Cubic Sc2Fe21B6 from first principles

The starting structure is that of Sc2Ni21B6 (Fm-3m), with Ni replaced by Fe.

Method
VASP relaxed the atoms and the lattice in PBE, with PBE PAW potentials (B, Sc_sv, Fe_pv), a 520 eV cutoff, Gaussian smearing of 0.1 eV and 4×4×4 k-points along the computed cell's own vectors. The spins are collinear and spin–orbit coupling is left out, so no moment has an orbital part. An atom's moment is the part within a sphere round it, so the atoms' moments needn't add up to the cell's. In a test, such moments on V to Ni lay typically 0.2 to 0.4 μB from measured ordered moments.

Computing times, on virtual CPUs of a shared server
Method | k-points | Work | Runs | Total CPU time
PBE (VASP) | 4×4×4 | 1 cell of 29 atoms, relaxed | 2 | 87 min
A total includes any relaxation, mostly from another method's geometry, and further runs for band edges, spin states, other properties or references, whose cells and meshes can differ.

The PBE formation energy is against the pure elements, each relaxed by the same method, and has no fitted corrections. In a test on known compounds, such values lay typically 0.05 eV per atom from measured enthalpies, and over 0.18 in one case of ten. It doesn't show whether the crystal is stable against other compounds.

Results
Net spin moment of the 29-atom cell: PBE gives 41.17 μB
Formation energy: PBE gives −0.238 eV/atom
Volume: PBE gives 10.62 Å³ per atom

In PBE the state given has antiparallel spins that don't cancel, and no gap or one of under 0.1 eV. Its spins started with sizes of 3 μB on Fe. The crystal was relaxed from a start with parallel spins. No other order was tried, so the true one is left open. The relaxation kept the symmetry of the atoms and their starting spins. Any distortions of under 0.02 Å were then averaged out.

Structure
The crystal is cubic, Fm-3m (No. 225), with a = 10.722 Å. These and the sites are of the conventional cell, and the computed one has 29 atoms.

Element | Site | Position | Spin moment in PBE (μB)
B | 24e | 0, 0, 0.2277 | −0.16
Sc | 8c | 1/4, 1/4, 1/4 | −0.35
Fe | 4b | 0, 0, 1/2 | 2.55
Fe | 32f | 0.1136, 0.1136, 0.1136 | 1.89
Fe | 48i | 0, 0.1711, 0.3289 | 2.17